Relaxed structures: V3Ni2

Films of V3Ni2 were cut with (001) or (101) faces. Each has the bulk's composition, and bare surfaces. Indices refer to the conventional cell of the ordered crystal (I4/mmm). On the cubic axes of the simpler crystal in which V and Ni aren't told apart, (001) is of the type {100} and (101) is of the type {551}. The in-plane lattice was held at the bulk's, and all atoms relaxed.

The (001) surface of V3Ni2 (I4/mmm), 9.5 Å film, relaxed in r2SCAN (VASP):
5
Lattice="2.5055 0 0 0 2.5055 0 0 0 20.3845" pbc="T T F"
V 1.253 1.253 6.531
Ni 0 0 8.345
V 1.253 1.253 10.192
Ni 0 0 12.039
V 1.253 1.253 13.853

The (001) surface of V3Ni2 (I4/mmm), 9.5 Å film, relaxed in PBEsol (VASP):
5
Lattice="2.4905 0 0 0 2.4905 0 0 0 20.3845" pbc="T T F"
V 1.245 1.245 6.547
Ni 0 0 8.352
V 1.245 1.245 10.192
Ni 0 0 12.033
V 1.245 1.245 13.838

The (101) surface of V3Ni2 (I4/mmm), 9.9 Å film, relaxed in r2SCAN (VASP):
20
Lattice="9.6918 -0.0005 0 -0.3237 2.4845 0 0 0 22.3951" pbc="T T F"
Ni 7.849 1.023 6.543
V 4.118 0.537 7.163
V 0.265 0.034 7.53
V 6.05 2.052 7.938
Ni 2.115 1.539 8.375
Ni 8.197 1.068 8.96
V 4.278 0.557 9.488
V 0.689 0.09 9.945
V 6.362 2.092 10.47
Ni 2.443 1.582 10.982
Ni 8.543 1.113 11.413
V 4.624 0.602 11.925
V 0.929 0.121 12.45
V 6.708 2.137 12.907
Ni 2.789 1.627 13.436
Ni 8.871 1.156 14.02
V 4.936 0.643 14.457
V 1.353 0.176 14.865
V 6.868 2.158 15.232
Ni 3.138 1.672 15.852

The (101) surface of V3Ni2 (I4/mmm), 9.9 Å film, relaxed in PBEsol (VASP):
20
Lattice="9.6327 -0.0007 0 -0.3218 2.4697 0 0 0 22.3951" pbc="T T F"
Ni 7.791 1.015 6.577
V 4.107 0.535 7.187
V 0.263 0.034 7.543
V 6.006 2.038 7.967
Ni 2.103 1.53 8.395
Ni 8.156 1.063 8.976
V 4.253 0.554 9.51
V 0.688 0.09 9.956
V 6.323 2.08 10.474
Ni 2.428 1.572 10.983
Ni 8.491 1.106 11.412
V 4.596 0.599 11.921
V 0.92 0.12 12.439
V 6.666 2.124 12.885
Ni 2.763 1.616 13.419
Ni 8.816 1.149 14
V 4.913 0.64 14.428
V 1.346 0.175 14.852
V 6.812 2.143 15.208
Ni 3.128 1.663 15.818
